Relaxed structures: Li2NbBiO6

Biaxial strain was applied to Li2NbBiO6 in the (0001) plane. Positive strain is tensile. The atoms and the rest of the lattice relaxed, so that the only stress is the imposed one.

Li2NbBiO6 (R3), +1.5% biaxial strain in the (0001) plane, relaxed in PBEsol (VASP):
{"group": "R3", "cell": {"a": 5.426, "c": 14.217}, "sites": [["Bi", "3a", 0, 0, 0.1435], ["Li", "3a", 0, 0, 0.3626], ["Li", "3a", 0, 0, 0.6463], ["Nb", "3a", 0, 0, 0.8553], ["O", "9b", 0.0103, 0.7209, 0.7526], ["O", "9b", 0.0501, 0.3414, 0.9115]]}

Li2NbBiO6 (R3), +3% biaxial strain in the (0001) plane, relaxed in PBEsol (VASP):
{"group": "R3", "cell": {"a": 5.506, "c": 14.158}, "sites": [["Bi", "3a", 0, 0, 0.856], ["Li", "3a", 0, 0, 0.3533], ["Li", "3a", 0, 0, 0.6367], ["Nb", "3a", 0, 0, 0.1451], ["O", "9b", 0.0065, 0.3878, 0.4221], ["O", "9b", 0.0581, 0.6817, 0.9142]]}

Li2NbBiO6 (R3), +4.5% biaxial strain in the (0001) plane, relaxed in PBEsol (VASP):
{"group": "R3", "cell": {"a": 5.586, "c": 14.116}, "sites": [["Bi", "3a", 0, 0, 0.8557], ["Li", "3a", 0, 0, 0.3525], ["Li", "3a", 0, 0, 0.6367], ["Nb", "3a", 0, 0, 0.1454], ["O", "9b", 0.0051, 0.3925, 0.4224], ["O", "9b", 0.0623, 0.6863, 0.9142]]}

Li2NbBiO6 (R3), +4.5% biaxial strain in the (0001) plane, other dimensions held, relaxed in PBEsol (VASP):
{"group": "R3", "cell": {"a": 5.586, "c": 14.291}, "sites": [["Bi", "3a", 0, 0, 0.8553], ["Li", "3a", 0, 0, 0.351], ["Li", "3a", 0, 0, 0.6368], ["Nb", "3a", 0, 0, 0.1459], ["O", "9b", 0.0048, 0.3932, 0.4232], ["O", "9b", 0.0629, 0.6873, 0.9138]]}
